Crystal record: Na2TaOsO6 (R-3)

Na2TaOsO6 was built from Li2NbOsO6 (R-3; itself made from LiOsO3 by substitution) by replacing Li by Na, then replacing Nb by Ta.

The geometry is from PBEsol (Quantum ESPRESSO, 50 Ry cutoff) under symmetry constraints. Values from the machine-learned potential CHGNet 0.3.0 follow a separate relaxation.

Computing times, on virtual CPUs of a shared server
Method | k-points | One run
PBEsol (Quantum ESPRESSO) | 7×7×7 | 2.1 min on 6 CPUs
CHGNet 0.3.0 | n/a | under 1 s on 1 CPU
One run is the wall time to compute the 10-atom cell from scratch, at fixed geometry with those k-points, plus any analysis of its bands, orbitals and charges, which differs between methods.

The density of states is a broadened average over interpolated bands, and can be 20% or more from the value at the Fermi level itself.

Trigonal, R-3 (No. 148, hexagonal axes), with a = 5.466 Å, c = 13.420 Å
Na 6c (0, 0, 0.2499)
O 18f (0.2034, 0.3288, 0.0823)
Ta 3b (0, 0, 1/2)
Os 3a (0, 0, 0)

Method | Formation energy (eV/atom) | Volume per atom (Å³) | Bulk modulus (GPa) | Density of states at E_F (states/eV per atom)
PBEsol | −2.012 | 11.57 | n/a | 0.43
CHGNet 0.3.0 | n/a | 11.85 | 116 | n/a

It has no band gap in PBEsol, and the states at the Fermi level are mainly Os d and O p.

At 0 K, CHGNet 0.3.0 finds no imaginary vibration in a supercell of 80 atoms.